Relaxed structures: Ba2AuCuAs2

In Ba2AuCuAs2, a fraction x of the Cu atoms was replaced by Ag. Every composition used one cell of 12 atoms with 2 of these sites, and the atoms and the lattice relaxed.

Ba2AuCuAs2 (Amm2), relaxed in r2SCAN (our DFT code):
{"group": "Amm2", "cell": {"a": 9.166, "b": 4.476, "c": 7.746}, "sites": [["As", "2a", 0, 0, 0.3334], ["As", "2b", 0.5, 0, 0.6668], ["Au", "2b", 0.5, 0, 0.3331], ["Ba", "4c", 0.2474, 0, 0], ["Cu", "2a", 0, 0, 0.6667]]}

Ba2AuCuAs2 (Amm2), relaxed in PBEsol (our DFT code):
{"group": "Amm2", "cell": {"a": 9.07, "b": 4.41, "c": 7.651}, "sites": [["As", "2a", 0, 0, 0.6667], ["As", "2b", 0.5, 0, 0.3338], ["Au", "2b", 0.5, 0, 0.6663], ["Ba", "4c", 0.2461, 0, 0.9999], ["Cu", "2a", 0, 0, 0.3333]]}

Ba2AuCuAs2 (Amm2), relaxed in r2SCAN+rVV10 (our DFT code):
{"group": "Amm2", "cell": {"a": 9.087, "b": 4.455, "c": 7.712}, "sites": [["As", "2a", 0, 0, 0.3334], ["As", "2b", 0.5, 0, 0.6668], ["Au", "2b", 0.5, 0, 0.3331], ["Ba", "4c", 0.2473, 0, 0], ["Cu", "2a", 0, 0, 0.6667]]}

Ba2AuCuAs2 (Amm2), relaxed in HSE06 (our DFT code):
{"group": "Amm2", "cell": {"a": 9.126, "b": 4.491, "c": 7.772}, "sites": [["As", "2a", 0, 0, 0.3335], ["As", "2b", 0.5, 0, 0.6668], ["Au", "2b", 0.5, 0, 0.333], ["Ba", "4c", 0.2475, 0, 0], ["Cu", "2a", 0, 0, 0.6667]]}

Ba2AuCuAs2 (Amm2), relaxed in HSEsol (our DFT code):
{"group": "Amm2", "cell": {"a": 9.014, "b": 4.434, "c": 7.678}, "sites": [["As", "2a", 0, 0, 0.3334], ["As", "2b", 0.5, 0, 0.6667], ["Au", "2b", 0.5, 0, 0.3331], ["Ba", "4c", 0.2473, 0, 0], ["Cu", "2a", 0, 0, 0.6667]]}

Ba2AuCuAs2 (Amm2), relaxed in LDA (SIESTA):
{"group": "Amm2", "cell": {"a": 8.865, "b": 4.404, "c": 7.631}, "sites": [["As", "2a", 0, 0, 0.6666], ["As", "2b", 0.5, 0, 0.3335], ["Au", "2b", 0.5, 0, 0.6667], ["Ba", "4c", 0.2464, 0, 0], ["Cu", "2a", 0, 0, 0.3333]]}

Ba4Au2CuAgAs4 (Imm2), relaxed in PBEsol (our DFT code):
{"group": "Imm2", "cell": {"a": 4.475, "b": 18.01, "c": 7.756}, "sites": [["Ag", "2a", 0, 0, 0.6656], ["As", "2a", 0, 0, 0.3213], ["As", "2b", 0, 0.5, 0.3482], ["As", "4d", 0, 0.2481, 0.6664], ["Au", "4d", 0, 0.2503, 0.333], ["Ba", "4d", 0, 0.125, 0.0017], ["Ba", "4d", 0, 0.3762, 0.9977], ["Cu", "2b", 0, 0.5, 0.6674]]}

Ba4Au2CuAgAs4 (Imm2), relaxed in r2SCAN+rVV10 (our DFT code):
{"group": "Imm2", "cell": {"a": 4.512, "b": 18.074, "c": 7.821}, "sites": [["Ag", "2a", 0, 0, 0.6656], ["As", "2a", 0, 0, 0.3211], ["As", "2b", 0, 0.5, 0.3487], ["As", "4d", 0, 0.2482, 0.6665], ["Au", "4d", 0, 0.2503, 0.3328], ["Ba", "4d", 0, 0.1252, 0.0016], ["Ba", "4d", 0, 0.376, 0.9978], ["Cu", "2b", 0, 0.5, 0.6671]]}

Ba4Au2CuAgAs4 (Imm2), relaxed in HSE06 (our DFT code):
{"group": "Imm2", "cell": {"a": 4.54, "b": 18.223, "c": 7.867}, "sites": [["Ag", "2a", 0, 0, 0.3343], ["As", "2a", 0, 0, 0.6773], ["As", "2b", 0, 0.5, 0.6533], ["As", "4d", 0, 0.2485, 0.3335], ["Au", "4d", 0, 0.2504, 0.6672], ["Ba", "4d", 0, 0.1248, 0.9982], ["Ba", "4d", 0, 0.3757, 0.0023], ["Cu", "2b", 0, 0.5, 0.3328]]}

Ba4Au2CuAgAs4 (Imm2), relaxed in HSEsol (our DFT code):
{"group": "Imm2", "cell": {"a": 4.485, "b": 17.982, "c": 7.771}, "sites": [["Ag", "2a", 0, 0, 0.3343], ["As", "2a", 0, 0, 0.6774], ["As", "2b", 0, 0.5, 0.6533], ["As", "4d", 0, 0.2484, 0.3335], ["Au", "4d", 0, 0.2504, 0.6672], ["Ba", "4d", 0, 0.1249, 0.9983], ["Ba", "4d", 0, 0.3759, 0.0021], ["Cu", "2b", 0, 0.5, 0.3326]]}

Ba4Au2CuAgAs4 (Imm2), relaxed in LDA (SIESTA):
{"group": "Imm2", "cell": {"a": 4.461, "b": 17.639, "c": 7.73}, "sites": [["Ag", "2a", 0, 0, 0.3344], ["As", "2a", 0, 0, 0.6786], ["As", "2b", 0, 0.5, 0.6523], ["As", "4d", 0, 0.2479, 0.3336], ["Au", "4d", 0, 0.2503, 0.6669], ["Ba", "4d", 0, 0.1251, 0.9984], ["Ba", "4d", 0, 0.3763, 0.0022], ["Cu", "2b", 0, 0.5, 0.3323]]}

Ba2AuAgAs2 (Amm2), relaxed in r2SCAN (our DFT code):
{"group": "Amm2", "cell": {"a": 9.071, "b": 4.6, "c": 7.962}, "sites": [["Ag", "2a", 0, 0, 0.6668], ["As", "2a", 0, 0, 0.3334], ["As", "2b", 0.5, 0, 0.6668], ["Au", "2b", 0.5, 0, 0.3329], ["Ba", "4c", 0.2505, 0, 0]]}

Ba2AuAgAs2 (Amm2), relaxed in PBEsol (our DFT code):
{"group": "Amm2", "cell": {"a": 8.937, "b": 4.543, "c": 7.861}, "sites": [["Ag", "2a", 0, 0, 0.6668], ["As", "2a", 0, 0, 0.3334], ["As", "2b", 0.5, 0, 0.6668], ["Au", "2b", 0.5, 0, 0.333], ["Ba", "4c", 0.2505, 0, 0]]}

Ba2AuAgAs2 (Amm2), relaxed in HSE06 (our DFT code):
{"group": "Amm2", "cell": {"a": 9.077, "b": 4.6, "c": 7.963}, "sites": [["Ag", "2a", 0, 0, 0.6668], ["As", "2a", 0, 0, 0.3334], ["As", "2b", 0.5, 0, 0.6668], ["Au", "2b", 0.5, 0, 0.333], ["Ba", "4c", 0.2505, 0, 0]]}

Ba2AuAgAs2 (Amm2), relaxed in HSEsol (our DFT code):
{"group": "Amm2", "cell": {"a": 8.95, "b": 4.545, "c": 7.867}, "sites": [["Ag", "2a", 0, 0, 0.6668], ["As", "2a", 0, 0, 0.3333], ["As", "2b", 0.5, 0, 0.6668], ["Au", "2b", 0.5, 0, 0.333], ["Ba", "4c", 0.2504, 0, 0]]}

Ba2AuAgAs2 (Amm2), relaxed in LDA (SIESTA):
{"group": "Amm2", "cell": {"a": 8.763, "b": 4.522, "c": 7.828}, "sites": [["Ag", "2a", 0, 0, 0.6667], ["As", "2a", 0, 0, 0.3333], ["As", "2b", 0.5, 0, 0.6667], ["Au", "2b", 0.5, 0, 0.3332], ["Ba", "4c", 0.2504, 0, 0]]}
